Crystal record: ScInGa2O6 (P-3m1)

The starting structure is that of InGaO3 (P6_3/mmc), with 1/2 of the In replaced by Sc in one ordered arrangement.

Method
The geometry is from PBEsol (VASP, 520 eV cutoff) under symmetry constraints. Single-point runs followed with the hybrid PBE0 (VASP). Values from the machine-learned potential SevenNet-l3i5+D3(BJ) follow a separate relaxation.

Computing times, on virtual CPUs of a shared server
Method | k-points | One run
PBEsol (VASP) | 9×9×2 | 3.7 min on 1 CPU
MS2 (VASP) | 9×9×2 | 17 min on 1 CPU
PBE0 (VASP) | 5×5×1 | 19 min on 2 CPUs
SevenNet-l3i5+D3(BJ) | n/a | 1 s on 1 CPU
One run is the wall time to compute the 10-atom cell from scratch, at fixed geometry with those k-points, plus any analysis of its bands, orbitals and charges, which differs between methods.

The PBE0 k-mesh misses a band edge, which was reached by a step of 0.09 eV along the PBEsol bands.

Structure
data_ScInGa2O6
_symmetry_space_group_name_H-M 'P-3m1'
_symmetry_Int_Tables_number 164
_cell_length_a 3.311
_cell_length_b 3.311
_cell_length_c 11.883
_cell_angle_alpha 90
_cell_angle_beta 90
_cell_angle_gamma 120
loop_
_atom_site_label
_atom_site_fract_x
_atom_site_fract_y
_atom_site_fract_z
O1 0.3333 0.6667 0.4104
O2 0.3333 0.6667 0.0813
O3 0 0 0.2432
Sc1 0 0 0
Ga1 0.3333 0.6667 0.2449
In1 0 0 0.5

Stability
At 0 K, SevenNet-l3i5+D3(BJ) finds no imaginary vibration in a supercell of 40 atoms.

Properties
Property | Method and value
Band gap (eV) | PBEsol gives 2.10, PBE0 gives 4.54
Formation energy (eV/atom) | PBEsol gives −2.314, SevenNet-l3i5+D3(BJ) gives −2.284
Volume per atom (Å³) | PBEsol gives 11.28, SevenNet-l3i5+D3(BJ) gives 11.44
Bulk modulus (GPa) | SevenNet-l3i5+D3(BJ) gives 178
Harmonic-mean electron mass (m_e) | PBEsol gives 0.296
Harmonic-mean hole mass (m_e) | PBEsol gives 2.22

In PBEsol the gap is indirect; the valence edge is mainly O p; the conduction edge is mainly O s, Ga s and In s.